Ag2FeSnS4 (Pmn21)

Ag2FeSnS4 was derived from Ag2FeSnSe4 (Pmn21) by replacing Se by S.

Method
Structure relaxed by PBEsol in the program VASP. Also run on that structure: r2SCAN (VASP). Relaxed separately: the machine-learned potential PET-OMat-S.

Computing times, on virtual CPUs of a shared Intel Xeon server
Method | k-points | One run
PBEsol (VASP) | 4×4×5 | not given
r2SCAN (VASP) | 4×4×5 | not given
TM (VASP) | 4×4×5 | not given
HSE06 (VASP) | 2×3×3 | not given
PET-OMat-S | n/a | under 1 s on 1 CPU
PBEsol+DMFT (w2dynamics) | 6×6×4 | 29 min on 8 CPUs
One run is the wall time to compute the 16-atom cell from scratch, at fixed geometry with those k-points, plus any analysis of its bands, orbitals and charges, which differs between methods. DMFT's k-points and times are for primitive cells, which can have fewer atoms, and one run covers its bands and all the iterations of its loop.

The formation energy's elemental references include the S8 molecule. Bulk Ag2FeSnS4 was computed with parallel spins. At its relaxed geometry under PBEsol, one antiparallel start ends about 15 meV per magnetic atom lower, so the moment, gap and stability given are not the ground state's.

Structure
The crystal is orthorhombic (Pmn21). Its primitive cell in fractional coordinates:
a, b, c = 7.746, 6.924, 6.55 Å; α, β, γ = 90°, 90°, 90°
Fe 0 0.6681 0.5167
Fe 0.5 0.3319 0.0167
S 0 0.6587 0.1726
S 0.5 0.3413 0.6726
S 0 0.3648 0.6348
S 0.5 0.6352 0.1348
S 0.2344 0.8343 0.6218
S 0.2656 0.1657 0.1218
S 0.7656 0.8343 0.6218
S 0.7344 0.1657 0.1218
Ag 0.2482 0.8232 0.9999
Ag 0.2518 0.1768 0.4999
Ag 0.7518 0.8232 0.9999
Ag 0.7482 0.1768 0.4999
Sn 0 0.3376 0.0118
Sn 0.5 0.6624 0.5118

Properties
Band gap (eV): PBEsol gives 0.00, r2SCAN gives 0.16
Formation energy (eV/atom): PBEsol gives −0.248, PET-OMat-S gives −0.259
Spin moment per atom (μB): PBEsol gives 0.50, r2SCAN gives 0.50
Volume per atom (Å³): PBEsol gives 21.95, PET-OMat-S gives 23.16
Bulk modulus (GPa): PET-OMat-S gives 56

It has no band gap in PBEsol, and the states at the Fermi level are mainly Fe d. Dynamical mean-field theory (PBEsol+DMFT in w2dynamics; U = 6.6 eV and J = 0.82 eV on Fe d; a static U of 3 eV on S p) describes the paramagnet at 600 K. Such results depend on U and J, and some true Mott insulators stay metals. The paramagnet is a bad metal, in which d electrons of Fe scatter too strongly to form quasiparticles, so it has no mass enhancement. It has unscreened d moments of up to 3.8 μB.

Stability
At 0 K, PET-OMat-S finds no imaginary vibration in a supercell of 32 atoms.